Relaxed structures: Ba2SrZn

In Ba2SrZn, a fraction x of the Sr atoms was replaced by Ca. Every composition used one cell of 12 atoms with 3 of these sites, and the atoms and the lattice relaxed.

Ba2SrZn (Cmm2), relaxed in r2SCAN (our DFT code):
{"group": "Cmm2", "cell": {"a": 5.784, "b": 5.792, "c": 11.139}, "sites": [["Ba", "2a", 0, 0, 0.0067], ["Ba", "2b", 0, 0.5, 0.6641], ["Sr", "2a", 0, 0, 0.3466], ["Zn", "2b", 0, 0.5, 0.1875]]}

Ba2SrZn (started in Cmm2), relaxed in PBEsol (our DFT code) (doubtful: it relaxed to a cell whose proportions differ from the given one's by over 8%):
{"group": "P4mm", "cell": {"a": 4.025, "c": 10.459}, "sites": [["Ba", "1a", 0, 0, 0.0004], ["Ba", "1b", 0.5, 0.5, 0.667], ["Sr", "1a", 0, 0, 0.3516], ["Zn", "1b", 0.5, 0.5, 0.186]]}

Ba2SrZn (Cmm2), relaxed in BEEF-vdW (VASP):
{"group": "Cmm2", "cell": {"a": 5.85, "b": 5.858, "c": 10.88}, "sites": [["Ba", "2a", 0, 0, 0.002], ["Ba", "2b", 0, 0.5, 0.3334], ["Sr", "2a", 0, 0, 0.646], ["Zn", "2b", 0, 0.5, 0.8136]]}

Ba2SrZn (Cmm2), relaxed in r2SCAN+SOC (our DFT code):
{"group": "Cmm2", "cell": {"a": 5.785, "b": 5.796, "c": 11.096}, "sites": [["Ba", "2a", 0, 0, 0.9935], ["Ba", "2b", 0, 0.5, 0.3358], ["Sr", "2a", 0, 0, 0.6532], ["Zn", "2b", 0, 0.5, 0.8124]]}

Ba6Sr2CaZn3 (Cmm2), relaxed in PBEsol (our DFT code) (doubtful: it relaxed to a cell whose proportions differ from the given one's by over 8%):
{"group": "Cmm2", "cell": {"a": 5.646, "b": 16.947, "c": 10.363}, "sites": [["Ba", "2a", 0, 0, 0.0012], ["Ba", "2b", 0, 0.5, 0.3408], ["Ba", "4e", 0, 0.1654, 0.3361], ["Ba", "4e", 0, 0.3335, 0.9986], ["Ca", "2a", 0, 0, 0.6536], ["Sr", "4e", 0, 0.3348, 0.6465], ["Zn", "2b", 0, 0.5, 0.808], ["Zn", "4e", 0, 0.1642, 0.8095]]}

Ba6Sr2CaZn3 (Cmm2), relaxed in BEEF-vdW (VASP):
{"group": "Cmm2", "cell": {"a": 5.806, "b": 17.445, "c": 10.769}, "sites": [["Ba", "2a", 0, 0, 0.0023], ["Ba", "2b", 0, 0.5, 0.3393], ["Ba", "4e", 0, 0.1655, 0.3358], ["Ba", "4e", 0, 0.3335, 0.0014], ["Ca", "2a", 0, 0, 0.6498], ["Sr", "4e", 0, 0.3352, 0.6444], ["Zn", "2b", 0, 0.5, 0.8089], ["Zn", "4e", 0, 0.1645, 0.8107]]}

Ba6Sr2CaZn3 (Cmm2), relaxed in r2SCAN+SOC (our DFT code):
{"group": "Cmm2", "cell": {"a": 5.736, "b": 17.253, "c": 10.989}, "sites": [["Ba", "2a", 0, 0, 0.9948], ["Ba", "2b", 0, 0.5, 0.3448], ["Ba", "4e", 0, 0.1654, 0.3386], ["Ba", "4e", 0, 0.3335, 0.9927], ["Ca", "2a", 0, 0, 0.6586], ["Sr", "4e", 0, 0.3351, 0.6512], ["Zn", "2b", 0, 0.5, 0.8063], ["Zn", "4e", 0, 0.1642, 0.8078]]}

Ba6Sr2CaZn3 (Cmm2), relaxed in HISS+SOC (our DFT code):
{"group": "Cmm2", "cell": {"a": 5.843, "b": 17.574, "c": 11.094}, "sites": [["Ba", "2a", 0, 0, 0.9961], ["Ba", "2b", 0, 0.5, 0.3421], ["Ba", "4e", 0, 0.1656, 0.3387], ["Ba", "4e", 0, 0.3335, 0.9953], ["Ca", "2a", 0, 0, 0.654], ["Sr", "4e", 0, 0.3352, 0.6483], ["Zn", "2b", 0, 0.5, 0.8094], ["Zn", "4e", 0, 0.165, 0.8094]]}

Ba6Sr2CaZn3 (Cmm2), relaxed in HSE06 (our DFT code):
{"group": "Cmm2", "cell": {"a": 5.828, "b": 17.541, "c": 11.055}, "sites": [["Ba", "2a", 0, 0, 0.9966], ["Ba", "2b", 0, 0.5, 0.3425], ["Ba", "4e", 0, 0.1656, 0.339], ["Ba", "4e", 0, 0.3335, 0.9956], ["Ca", "2a", 0, 0, 0.654], ["Sr", "4e", 0, 0.3352, 0.6479], ["Zn", "2b", 0, 0.5, 0.8089], ["Zn", "4e", 0, 0.1648, 0.809]]}

Ba6SrCa2Zn3 (Cmm2), relaxed in BEEF-vdW (VASP):
{"group": "Cmm2", "cell": {"a": 5.767, "b": 17.327, "c": 10.644}, "sites": [["Ba", "2a", 0, 0, 0.0009], ["Ba", "2b", 0, 0.5, 0.3394], ["Ba", "4e", 0, 0.168, 0.344], ["Ba", "4e", 0, 0.3331, 0.0018], ["Ca", "4e", 0, 0.3314, 0.6487], ["Sr", "2a", 0, 0, 0.6434], ["Zn", "2b", 0, 0.5, 0.8053], ["Zn", "4e", 0, 0.1689, 0.8036]]}

Ba6SrCa2Zn3 (Cmm2), relaxed in HISS+SOC (our DFT code):
{"group": "Cmm2", "cell": {"a": 5.806, "b": 17.444, "c": 10.993}, "sites": [["Ba", "2a", 0, 0, 0.9948], ["Ba", "2b", 0, 0.5, 0.3424], ["Ba", "4e", 0, 0.168, 0.3464], ["Ba", "4e", 0, 0.3331, 0.9953], ["Ca", "4e", 0, 0.3316, 0.6522], ["Sr", "2a", 0, 0, 0.647], ["Zn", "2b", 0, 0.5, 0.8053], ["Zn", "4e", 0, 0.1684, 0.8039]]}

Ba2CaZn (Cmm2), relaxed in r2SCAN (our DFT code):
{"group": "Cmm2", "cell": {"a": 5.645, "b": 5.65, "c": 10.824}, "sites": [["Ba", "2a", 0, 0, 0.9925], ["Ba", "2b", 0, 0.5, 0.3514], ["Ca", "2a", 0, 0, 0.6549], ["Zn", "2b", 0, 0.5, 0.7962]]}

Ba2CaZn (Cmm2), relaxed in PBEsol (our DFT code) (doubtful: it relaxed to a cell whose proportions differ from the given one's by over 8%):
{"group": "Cmm2", "cell": {"a": 5.565, "b": 5.572, "c": 10.137}, "sites": [["Ba", "2a", 0, 0, 0.0007], ["Ba", "2b", 0, 0.5, 0.652], ["Ca", "2a", 0, 0, 0.35], ["Zn", "2b", 0, 0.5, 0.2023]]}

Ba2CaZn (Cmm2), relaxed in BEEF-vdW (VASP):
{"group": "Cmm2", "cell": {"a": 5.737, "b": 5.742, "c": 10.486}, "sites": [["Ba", "2a", 0, 0, 0.0013], ["Ba", "2b", 0, 0.5, 0.3479], ["Ca", "2a", 0, 0, 0.6476], ["Zn", "2b", 0, 0.5, 0.7982]]}

Ba2CaZn (Cmm2), relaxed in r2SCAN+SOC (our DFT code):
{"group": "Cmm2", "cell": {"a": 5.652, "b": 5.656, "c": 10.757}, "sites": [["Ba", "2a", 0, 0, 0.993], ["Ba", "2b", 0, 0.5, 0.3517], ["Ca", "2a", 0, 0, 0.6546], ["Zn", "2b", 0, 0.5, 0.7958]]}

Ba2CaZn (Cmm2), relaxed in HISS+SOC (our DFT code):
{"group": "Cmm2", "cell": {"a": 5.772, "b": 5.775, "c": 10.891}, "sites": [["Ba", "2a", 0, 0, 0.9946], ["Ba", "2b", 0, 0.5, 0.3508], ["Ca", "2a", 0, 0, 0.6509], ["Zn", "2b", 0, 0.5, 0.7987]]}
